Relaxed structures from a DFT study of B on Ti's site in BaTiO3 (R3m)

They can include metastable forms and reference structures, such as a clean host or a free molecule. Learned potentials proposed many of the starting structures, and made any amorphous part.

A periodic cell (BBa12O36Ti11, charge +1), relaxed in HSE06:
60
Lattice="-5.6797 6.5584 -4.6628 2.8399 8.198 4.6628 5.6797 6.5584 -4.6628" pbc="T T T"
Ba -0.005 13.099 -9.282
O 1.641 12.105 -7.131
Ba 0.009 9.868 -7.014
O 2.902 9.735 -6.922
O -1.146 12.515 -6.761
Ti 2.942 8.275 -5.835
B -0.258 12.619 -5.739
O 0.501 13.867 -5.707
O -0.05 11.638 -4.793
Ba 2.757 11.538 -4.731
O 4.233 9.02 -4.556
O -1.412 9.064 -4.569
O 1.337 9.082 -4.604
O 4.199 13.997 -4.623
O 2.81 16.363 -4.6
O 2.823 6.526 -4.518
O 1.361 13.901 -4.547
O 1.37 18.868 -4.516
Ti 5.652 10.075 -3.62
Ti -0.036 9.706 -3.538
Ti 3.001 14.867 -3.52
Ba -0.071 13.147 -2.387
O -1.305 5.795 -2.302
Ba -2.884 8.161 -2.34
Ba 2.86 8.187 -2.293
O 0 8.251 -2.32
O 4.297 10.556 -2.291
O 7.04 10.634 -2.252
O -1.484 10.692 -2.316
O 1.417 10.698 -2.335
O 2.84 13.078 -2.325
Ba 5.654 13.15 -2.303
O 1.361 15.642 -2.271
O 4.219 15.576 -2.309
O 2.812 3.318 -2.205
O 1.419 5.809 -2.227
Ti 0.017 6.576 -1.29
Ti -2.833 11.488 -1.267
Ti 2.707 11.507 -1.281
Ti -0.007 16.381 -1.28
Ba 2.829 14.743 -0.052
O -0.033 4.979 0.022
Ba 2.831 4.95 0.002
Ba 5.629 9.81 0.025
Ba -0.008 9.883 -0.021
O -1.383 12.257 -0.025
O 1.506 12.264 -0.048
O 0.035 14.75 -0.001
O 1.32 7.441 0.084
O 2.777 9.844 0.056
O 4.3 12.309 0.063
O 1.277 2.461 0.221
O 4.011 7.425 0.271
Ti 5.614 13.064 1.039
Ti -0.062 13.163 1.027
Ti 2.721 8.256 1.08
Ba 2.837 11.49 2.293
O 2.732 6.5 2.486
O 1.351 9.015 2.496
O 4.249 9.111 2.462

A periodic cell (BBa12O36Ti11, charge -1), relaxed in HSE06:
60
Lattice="-5.6797 6.5584 -4.6628 2.8399 8.198 4.6628 5.6797 6.5584 -4.6628" pbc="T T T"
Ba 0.03 13.144 -9.212
O 2.788 9.822 -6.859
Ba 0.026 9.988 -6.899
O 1.338 12.518 -6.823
O 0.145 14.605 -6.828
B 0.841 13.615 -6.127
Ti 2.957 8.282 -5.756
O 1.346 13.909 -4.861
O -1.456 8.935 -4.675
Ba -2.683 11.541 -4.667
Ba 2.825 11.546 -4.664
Ba 0.023 16.343 -4.658
O -2.873 6.515 -4.589
O 1.426 8.949 -4.555
O 4.229 8.974 -4.587
O 4.193 13.951 -4.583
O 2.801 16.364 -4.574
O -0.004 11.257 -4.45
Ti -2.716 4.999 -3.536
Ti 0.189 9.829 -3.458
Ti 5.842 9.944 -3.526
Ti 2.971 14.864 -3.504
O 4.051 5.603 -2.416
Ba -2.651 8.318 -2.371
Ba 0.019 13.118 -2.437
Ba 0.025 3.304 -2.31
O -1.487 5.718 -2.299
O 7.061 10.639 -2.318
O 2.782 13.034 -2.296
Ba 5.705 13.146 -2.302
O 1.335 15.528 -2.308
O 4.165 15.556 -2.32
O -0.057 17.938 -2.284
O 1.322 5.719 -2.25
O -0.006 8.125 -2.23
Ba 3.003 8.117 -2.226
O 1.422 10.574 -2.236
O 4.232 10.613 -2.246
O -1.464 10.69 -2.177
O -2.896 13.083 -2.184
Ti 0.119 6.609 -1.166
Ti 2.951 11.482 -1.217
Ti 0.095 16.431 -1.224
Ti -2.742 11.574 -1.126
O 4.148 12.237 -0.001
O 7.019 12.236 0.029
Ba 2.875 14.75 -0.005
O 5.615 14.7 0.027
O 1.382 2.492 0.083
O -0.035 4.869 0.082
O 1.325 7.338 0.058
O 2.777 9.833 0.111
Ba 0.035 9.878 0.064
O -1.496 12.308 0.108
O 1.322 12.325 0.081
O 4.057 7.444 0.225
Ti 5.751 13.134 1.102
Ti 2.904 8.294 1.224
O 4.179 9.015 2.446
O 1.31 9.044 2.451

A periodic cell (BBa12O36Ti11, atomic moments summing to 0.9 μB), relaxed in HSE06:
60
Lattice="-5.6797 6.5584 -4.6628 2.8399 8.198 4.6628 5.6797 6.5584 -4.6628" pbc="T T T"
O 1.394 17.186 -6.966
O 2.788 9.84 -6.88
Ba 0.014 9.954 -6.894
O 0.037 14.676 -6.898
O 1.237 12.578 -6.743
B 0.643 13.698 -6.202
Ti 2.97 8.291 -5.765
O 1.227 13.837 -4.963
O -1.452 8.914 -4.663
Ba -2.67 11.536 -4.668
O -2.888 6.483 -4.563
Ba -5.661 6.576 -4.647
Ba 0.049 6.559 -4.638
O 1.435 8.95 -4.556
O 4.238 8.993 -4.605
Ba 2.882 11.488 -4.628
O 4.168 13.939 -4.567
O 2.779 16.329 -4.555
O 0.004 11.256 -4.449
Ti 0.194 9.829 -3.459
Ti 5.861 9.945 -3.528
Ti 3.017 14.873 -3.421
O 4.084 5.62 -2.42
Ba -2.645 8.289 -2.354
Ba 0.002 13.1 -2.409
Ba 0.05 3.297 -2.305
O -1.499 5.7 -2.293
O 4.234 10.637 -2.266
O 2.779 13.06 -2.31
Ba 5.729 13.14 -2.298
O 1.348 15.502 -2.31
O 4.203 15.574 -2.295
O -0.032 17.931 -2.268
O 1.335 5.72 -2.247
O -0.007 8.113 -2.22
Ba 2.962 8.138 -2.245
O 1.431 10.577 -2.239
O -1.462 10.672 -2.159
O -2.874 13.063 -2.189
Ti 0.129 6.599 -1.155
Ti 2.962 11.493 -1.224
Ti 0.102 16.423 -1.207
Ti -2.744 11.554 -1.128
Ba 0.044 9.855 0.049
Ba 5.685 9.867 0.03
O 4.162 12.243 -0.01
O 7.029 12.246 0.036
O 1.366 12.305 0.049
O 5.633 14.71 0.026
O 1.393 2.477 0.089
O -0.009 4.875 0.083
O 1.342 7.343 0.058
O 2.792 9.836 0.101
O -1.481 12.299 0.132
O 4.095 7.456 0.203
Ti 0.171 13.126 1.096
Ti 5.769 13.165 1.109
Ti 2.925 8.298 1.194
O 1.329 9.05 2.448
O 4.2 9.014 2.435

A periodic cell (BBa12O36Ti11, charge +3), relaxed in DD-RSH-CAM:
60
Lattice="-5.6797 6.5584 -4.6628 2.8399 8.198 4.6628 5.6797 6.5584 -4.6628" pbc="T T T"
O -0.002 14.503 -7.101
Ba -0.021 9.89 -6.97
O -1.194 12.367 -6.974
O 1.222 12.387 -6.964
O -2.79 9.793 -6.891
O 1.447 17.144 -6.914
O 2.785 9.797 -6.813
B 0.007 13.091 -6.765
Ti 2.781 8.372 -5.674
O -0.005 13.177 -4.942
Ba -2.766 11.468 -4.659
Ba 0.001 16.361 -4.669
Ba -0.013 6.49 -4.595
O 2.836 6.488 -4.56
O 4.272 9.007 -4.62
Ba 2.804 11.549 -4.63
O -1.187 13.89 -4.593
O 1.173 13.882 -4.574
O 1.399 18.825 -4.623
O -2.826 6.502 -4.543
O 1.44 9.039 -4.544
O -1.282 9.125 -4.515
O 4.159 13.936 -4.465
O 2.821 16.314 -4.503
Ti 5.755 9.742 -3.593
Ti 3.019 14.879 -3.338
Ti -0.054 9.561 -3.222
O 1.399 10.662 -2.294
Ba 5.663 13.069 -2.308
O -1.378 5.734 -2.156
O 1.396 5.722 -2.172
Ba -2.924 8.105 -2.228
O -0.012 8.128 -2.186
Ba 2.938 8.099 -2.239
O -1.38 10.62 -2.25
O 4.184 10.638 -2.239
O -2.818 12.978 -2.248
Ba 0.004 13.11 -2.201
O 2.8 13.053 -2.182
O -1.36 15.589 -2.244
O 1.418 15.571 -2.185
O 4.25 15.577 -2.213
Ti 2.839 11.43 -1.29
Ti 0.015 16.388 -1.293
Ti -2.883 11.452 -1.241
Ti 0.022 6.361 -1.144
O 1.398 2.492 0.076
O 0.018 4.865 0.105
O 1.5 7.359 0.135
O 2.847 9.746 0.096
Ba -0.022 9.855 0.091
O -1.389 12.277 0.101
O 4.313 12.286 0.106
O 1.345 12.289 0.154
Ti 5.692 13.083 1.015
Ti -0.036 13.11 1.062
Ti 2.649 8.303 1.226
Ba 2.845 11.47 2.314
O 1.446 8.987 2.368
Ba 2.839 8.152 4.52

A periodic cell (BBa12O36Ti11, charge +2, atomic moments summing to 0.9 μB), relaxed in DD-RSH-CAM:
60
Lattice="-5.6797 6.5584 -4.6628 2.8399 8.198 4.6628 5.6797 6.5584 -4.6628" pbc="T T T"
O -1.321 12.365 -7.09
Ba -0.025 9.876 -6.992
O -0.095 14.513 -7.015
O -2.803 9.794 -6.873
O 2.809 9.835 -6.851
O 1.092 12.386 -6.86
O 1.524 17.158 -6.881
B -0.119 13.09 -6.695
Ti 2.697 8.315 -5.785
O -0.482 13 -5.028
Ba 2.761 11.557 -4.653
O -1.351 13.908 -4.681
Ba 0.055 16.324 -4.663
O 2.823 6.486 -4.581
O 4.291 9.012 -4.595
O 1.427 9.071 -4.563
O 2.935 16.419 -4.562
O 1.41 18.827 -4.629
O -2.813 6.506 -4.525
O -1.309 9.126 -4.521
O 4.34 13.955 -4.519
O 1.639 14.029 -4.338
Ti 5.63 9.71 -3.603
Ti 2.952 14.819 -3.538
Ti -0.06 9.572 -3.257
Ba -2.972 8.08 -2.254
Ba 2.841 8.127 -2.293
O -1.329 10.669 -2.298
O 1.437 10.665 -2.297
O -2.788 13.029 -2.263
Ba 0.077 13.136 -2.26
Ba 5.678 13.068 -2.301
O -1.311 15.556 -2.259
O -1.427 5.739 -2.169
O 1.354 5.743 -2.186
O -0.031 8.148 -2.219
O 4.262 10.582 -2.229
O 4.33 15.627 -2.162
O 2.927 13.002 -2.144
O 1.46 15.627 -2.141
Ti 2.907 11.412 -1.27
Ti 0.044 16.383 -1.272
Ti -2.846 11.439 -1.246
Ti -0.039 6.378 -1.132
Ba -2.804 14.709 -0.121
Ba 2.782 4.838 0.027
Ba 2.849 14.691 0.038
O 1.37 2.464 0.108
O -0.011 4.866 0.096
O 1.505 7.361 0.13
O 2.868 9.729 0.106
Ba 0.005 9.847 0.063
O -1.351 12.307 0.096
O 1.382 12.286 0.119
O 4.326 12.251 0.114
Ti 0.027 13.07 1.044
Ti 5.727 13.101 1.027
Ti 2.641 8.267 1.247
Ba 2.87 11.458 2.317
O 1.454 9 2.386

A periodic cell (BBa12O36Ti11, charge +1), relaxed in DD-RSH-CAM:
60
Lattice="-5.6797 6.5584 -4.6628 2.8399 8.198 4.6628 5.6797 6.5584 -4.6628" pbc="T T T"
Ba -0.009 13.101 -9.286
O 1.653 12.094 -7.14
O -1.127 12.528 -6.745
Ti 2.94 8.274 -5.831
B -0.241 12.617 -5.729
O 0.522 13.849 -5.678
O -0.038 11.638 -4.791
Ba 2.761 11.534 -4.739
O 4.242 9.013 -4.553
O -1.384 9.06 -4.572
O 1.359 9.075 -4.593
O 4.207 13.997 -4.614
O 2.819 16.349 -4.599
O 2.835 6.504 -4.509
O 1.39 13.874 -4.537
O 1.364 18.855 -4.515
Ti 5.645 10.086 -3.626
Ti -0.021 9.698 -3.529
Ti 3.005 14.862 -3.517
Ba -0.084 13.153 -2.4
Ba 2.853 18.067 -2.356
O -1.314 5.817 -2.308
Ba -2.885 8.163 -2.348
Ba 2.866 8.18 -2.291
O 0.007 8.255 -2.318
O 4.29 10.56 -2.291
O 7.032 10.633 -2.261
O -1.501 10.689 -2.325
O 1.416 10.698 -2.336
O 2.829 13.075 -2.325
Ba 5.652 13.15 -2.303
O 4.216 15.572 -2.296
O 1.349 15.651 -2.28
O 5.758 17.918 -2.252
O 2.812 3.328 -2.199
O 1.403 5.808 -2.23
Ti 0.008 6.576 -1.29
Ti -2.841 11.482 -1.273
Ti 2.695 11.511 -1.279
Ti -0.008 16.385 -1.279
O 1.486 12.276 -0.061
Ba 2.831 14.743 -0.053
O -0.045 4.985 0.013
Ba 2.84 4.962 -0.002
Ba 5.626 9.799 0.019
Ba -0.019 9.884 -0.029
O -1.379 12.252 -0.036
O 0.041 14.754 -0.01
O 1.316 7.445 0.079
O 2.749 9.86 0.065
O 4.301 12.298 0.066
O 1.276 2.475 0.23
O 3.996 7.462 0.277
Ti 5.609 13.047 1.036
Ti -0.061 13.169 1.004
Ti 2.696 8.27 1.076
Ba 2.836 11.494 2.292
O 2.727 6.493 2.491
O 1.348 9.011 2.498
O 4.251 9.129 2.47

A periodic cell (BBa12O36Ti11, charge -1), relaxed in DD-RSH-CAM:
60
Lattice="-5.6797 6.5584 -4.6628 2.8399 8.198 4.6628 5.6797 6.5584 -4.6628" pbc="T T T"
Ba 0.041 13.146 -9.213
O 2.78 9.819 -6.857
Ba 0.024 9.99 -6.896
O 1.351 12.527 -6.823
O 0.153 14.597 -6.825
B 0.854 13.617 -6.129
Ti 2.955 8.28 -5.752
O 1.35 13.908 -4.868
O -1.457 8.924 -4.691
Ba -2.683 11.542 -4.665
Ba 2.824 11.546 -4.667
Ba 0.029 16.345 -4.663
O -2.856 6.499 -4.592
O 4.247 8.959 -4.587
O 4.194 13.946 -4.577
O 2.821 16.363 -4.556
O 1.433 8.95 -4.544
O -0.01 11.242 -4.439
Ti -2.714 4.994 -3.544
Ti 0.2 9.82 -3.452
Ti 5.849 9.943 -3.521
Ti 2.975 14.865 -3.498
O 4.042 5.6 -2.42
Ba -2.645 8.331 -2.384
Ba 0.017 13.113 -2.444
Ba 0.03 3.312 -2.308
O -1.486 5.707 -2.305
O 1.308 5.742 -2.255
O 7.07 10.635 -2.316
O 2.776 13.023 -2.296
Ba 5.702 13.147 -2.31
O 1.33 15.532 -2.32
O 4.166 15.547 -2.311
O -0.067 17.934 -2.278
O -0.026 8.136 -2.235
Ba 3.009 8.11 -2.221
O 1.431 10.563 -2.238
O 4.238 10.602 -2.245
O -1.478 10.709 -2.163
O -2.912 13.094 -2.178
Ti 0.11 6.614 -1.167
Ti 2.95 11.472 -1.215
Ti 0.092 16.43 -1.226
Ti -2.752 11.587 -1.124
O 1.308 7.353 0.039
O 4.15 12.246 -0.011
O 7.018 12.238 0.038
O 5.615 14.702 0.022
Ba 2.871 14.751 -0.007
O 1.393 2.488 0.095
O -0.008 4.864 0.093
O 2.775 9.842 0.119
Ba 0.03 9.885 0.061
O -1.508 12.322 0.107
O 1.326 12.316 0.089
O 4.029 7.45 0.223
Ti 5.743 13.131 1.096
Ti 2.898 8.305 1.229
O 1.305 9.049 2.438
O 4.18 9.009 2.44

A periodic cell (BBa12O36Ti11, atomic moments summing to 0.9 μB), relaxed in DD-RSH-CAM:
60
Lattice="-5.6797 6.5584 -4.6628 2.8399 8.198 4.6628 5.6797 6.5584 -4.6628" pbc="T T T"
O 1.394 17.179 -6.963
O 2.784 9.84 -6.874
Ba 0.014 9.974 -6.888
O 0.014 14.699 -6.916
O 1.22 12.61 -6.768
B 0.615 13.715 -6.248
Ti 2.973 8.291 -5.759
O 1.18 13.836 -5
O -1.443 8.894 -4.68
Ba -2.663 11.54 -4.659
O -2.867 6.466 -4.577
Ba -5.656 6.58 -4.65
Ba 0.051 6.554 -4.635
O -4.277 9.035 -4.567
O 4.256 8.989 -4.619
Ba 2.883 11.492 -4.632
O 4.165 13.932 -4.551
Ba 0.013 16.43 -4.628
O 1.459 8.947 -4.533
O 2.8 16.326 -4.534
O 0.013 11.229 -4.429
Ti 5.862 9.942 -3.529
Ti 0.216 9.812 -3.444
Ti 3.028 14.881 -3.397
O 4.064 5.625 -2.415
Ba -2.641 8.292 -2.357
Ba 0.001 13.096 -2.417
Ba 0.056 3.301 -2.304
O -1.502 5.685 -2.301
O 1.318 5.737 -2.257
O 4.237 10.637 -2.265
O 2.78 13.051 -2.309
Ba 5.736 13.137 -2.302
O 1.348 15.501 -2.327
O 4.212 15.576 -2.27
O -0.045 17.925 -2.263
O -0.029 8.121 -2.224
Ba 2.967 8.135 -2.238
O 1.447 10.563 -2.234
O -2.889 13.067 -2.176
O -1.465 10.677 -2.144
Ti 0.126 6.598 -1.153
Ti 2.963 11.487 -1.22
Ti 0.105 16.421 -1.208
Ti -2.743 11.555 -1.124
O 1.32 7.354 0.041
O 4.17 12.247 -0.02
O 5.643 14.708 0.024
O 0.013 4.873 0.083
O 2.803 9.842 0.113
Ba 0.045 9.855 0.052
O 7.036 12.246 0.05
O -1.482 12.303 0.126
O 1.372 12.292 0.057
O 4.063 7.461 0.207
Ti 0.177 13.118 1.082
Ti 5.764 13.163 1.102
Ti 2.918 8.31 1.203
O 4.196 9.006 2.434
O 1.323 9.056 2.436
